Computed properties of WNbO4 (P-6m2)

This crystal was derived from WMoO4 (P-6m2; itself made from WS2 by substitution) by replacing Mo by Nb.

We optimised the atoms and lattice with plane-wave PBE+D3(BJ), keeping the symmetry. For comparison we relaxed it with r2SCAN+D3(BJ)-ATM.

Computing times, on virtual CPUs of a shared Intel Xeon (Granite Rapids) server
Method | k-points | One run
PBE+D3(BJ) | 14×14×4 | 63 s on 1 CPU
r2SCAN+D3(BJ)-ATM | 14×14×4 | 48 s on 1 CPU
One run is the wall time to compute the 6-atom cell from scratch, at fixed geometry with those k-points, plus any analysis of its bands, orbitals and charges, which differs between methods.

The density of states is a broadened average over interpolated bands, and can be 20% or more from the value at the Fermi level itself. PBE+D3(BJ): This metal's phonons change too much with the k-mesh or smearing to give.

The crystal is hexagonal (P-6m2). Its primitive cell in POSCAR format:
WNbO4
1.0
2.8921 0 0
-1.446 2.5046 0
0 0 9.8572
O Nb W
4 1 1
Direct
0 0 0.3786
0.3333 0.6667 0.8772
0 0 0.6214
0.3333 0.6667 0.1228
0.3333 0.6667 0.5
0 0 0

Formation energy (eV/atom): PBE+D3(BJ) gives −2.042, r2SCAN+D3(BJ)-ATM gives −2.213
Volume per atom (Å³): PBE+D3(BJ) gives 11.90, r2SCAN+D3(BJ)-ATM gives 11.91
Density of states at E_F (states/eV per atom): PBE+D3(BJ) gives 0.44, r2SCAN+D3(BJ)-ATM gives 0.41

It has no band gap in PBE+D3(BJ), and the states at the Fermi level are mainly Nb d and O p.